Crystal record: FeNiSn (F-43m)

FeNiSn was built from MnNiSn (F-43m) by replacing Mn by Fe.

The geometry is from PBEsol (VASP, 500 eV cutoff) under symmetry constraints. Single-point runs followed with PBEsol+SOC (VASP). Values from the machine-learned potential PET-OMat-S and MS-PBEl (VASP) follow a separate relaxation.

Computing times, on virtual CPUs of a shared Intel Xeon server
Method | k-points | One run
PBEsol (VASP) | 11×11×11 | not given
PBEsol+SOC (VASP) | 11×11×11 | not given
MS-PBEl (VASP) | 11×11×11 | not given
PET-OMat-S | n/a | under 1 s on 1 CPU
PBEsol+DMFT (w2dynamics) | 18×18×18 | 9.5 min on 8 CPUs
One run is the wall time to compute the 3-atom cell from scratch, at fixed geometry with those k-points, plus any analysis of its bands, orbitals and charges, which differs between methods. DMFT's k-points and times are for primitive cells, which can have fewer atoms, and one run covers its bands and all the iterations of its loop.

MS-PBEl is a meta-GGA “made simple”, meant for molecules on metals. The density of states is a broadened average over interpolated bands, and can be 20% or more from the value at the Fermi level itself. Bulk FeNiSn was computed with parallel spins. At its relaxed geometry under PBEsol, one antiparallel start ends about 55 meV per magnetic atom higher, and no other order was tried. A review of the runs doubts the density of states from PBEsol+SOC (VASP), as the k-mesh, or the interpolation on it, may be too coarse.

Property | Method and value
Formation energy (eV/atom) | PBEsol gives 0.055, PET-OMat-S gives 0.048, MS-PBEl gives −0.020
Spin moment per atom (μB) | PBEsol gives 1.11, PBEsol+SOC gives 1.11, MS-PBEl gives 1.22
Volume per atom (Å³) | PBEsol gives 15.92, PET-OMat-S gives 16.69, MS-PBEl gives 16.33
Bulk modulus (GPa) | PBEsol gives 129, PET-OMat-S gives 111
Density of states at E_F (states/eV per atom) | PBEsol gives 1.72, PBEsol+SOC gives 1.52, MS-PBEl gives 0.69
Shear modulus (GPa) | PBEsol gives 41, PET-OMat-S gives 32
Debye temperature from elasticity (K) | PBEsol gives 300, PET-OMat-S gives 267

It has no band gap in PBEsol, and the states at the Fermi level are mainly Fe d and Ni d. Dynamical mean-field theory (PBEsol+DMFT in w2dynamics; U = 6.6 eV and J = 0.82 eV on Fe d; U = 8.5 eV and J = 0.93 eV on Ni d) describes the paramagnet at 600 K. Such results depend on U and J. The paramagnet is a metal whose carriers scatter strongly off the large moments of Fe, so no mass enhancement is given. It has unscreened d moments of up to 2.4 μB.

At 0 K, PBEsol finds no imaginary vibration at the zone centre. In PBEsol it is unstable against its elements.

The crystal is cubic (F-43m). Its primitive cell in POSCAR format:
FeNiSn
1.0
0 2.8798 2.8798
2.8798 0 2.8798
2.8798 2.8798 0
Fe Ni Sn
1 1 1
Direct
0 0 0
0.75 0.75 0.75
0.5 0.5 0.5